Relaxed structures: CaAg2Ge2

One point defect at a time was put into CaAg2Ge2: Ag vacancy; Ge-on-Ag antisite. The perfect cell has 25 atoms. Its lattice was held, and the atoms relaxed.

A neutral Ag vacancy in CaAg2Ge2 (I4/mmm), 25-atom cell, relaxed in r2SCAN (VASP):
{"group": "I-4", "cell": {"a": 9.652, "c": 10.929}, "sites": [["Ag", "2c", 0, 0.5, 0.25], ["Ag", "8g", 0.0985, 0.2033, 0.7481], ["Ag", "8g", 0.1011, 0.2018, 0.2487], ["Ca", "2a", 0, 0, 0], ["Ca", "8g", 0.1011, 0.7, 0.5017], ["Ge", "4e", 0, 0, 0.3896], ["Ge", "8g", 0.0946, 0.6913, 0.8868], ["Ge", "8g", 0.1, 0.7029, 0.1067]]}

A neutral Ag vacancy in CaAg2Ge2 (I4/mmm), 25-atom cell, relaxed in PBEsol (VASP):
{"group": "I-4", "cell": {"a": 9.591, "c": 10.782}, "sites": [["Ag", "2c", 0, 0.5, 0.25], ["Ag", "8g", 0.1004, 0.2004, 0.7494], ["Ag", "8g", 0.1034, 0.2012, 0.2474], ["Ca", "2a", 0, 0, 0], ["Ca", "8g", 0.102, 0.7018, 0.5004], ["Ge", "4e", 0, 0, 0.3873], ["Ge", "8g", 0.091, 0.6837, 0.8818], ["Ge", "8g", 0.099, 0.7016, 0.1072]]}

A neutral Ge-on-Ag antisite in CaAg2Ge2 (I4/mmm), 25-atom cell, relaxed in r2SCAN (VASP):
{"group": "I-4", "cell": {"a": 9.652, "c": 10.929}, "sites": [["Ag", "2c", 0, 0.5, 0.25], ["Ag", "8g", 0.1024, 0.201, 0.2534], ["Ag", "8g", 0.1035, 0.1925, 0.7533], ["Ca", "2a", 0, 0, 0], ["Ca", "8g", 0.1011, 0.7046, 0.4981], ["Ge", "2d", 0, 0.5, 0.75], ["Ge", "4e", 0, 0, 0.3906], ["Ge", "8g", 0.0941, 0.6954, 0.107], ["Ge", "8g", 0.0994, 0.698, 0.8856]]}

A neutral Ge-on-Ag antisite in CaAg2Ge2 (I4/mmm), 25-atom cell, relaxed in PBEsol (VASP):
{"group": "I-4", "cell": {"a": 9.591, "c": 10.782}, "sites": [["Ag", "2c", 0, 0.5, 0.25], ["Ag", "8g", 0.102, 0.1946, 0.7527], ["Ag", "8g", 0.1023, 0.2005, 0.2534], ["Ca", "2a", 0, 0, 0], ["Ca", "8g", 0.1004, 0.7038, 0.4978], ["Ge", "2d", 0, 0.5, 0.75], ["Ge", "4e", 0, 0, 0.389], ["Ge", "8g", 0.0947, 0.697, 0.11], ["Ge", "8g", 0.1005, 0.6992, 0.8859]]}
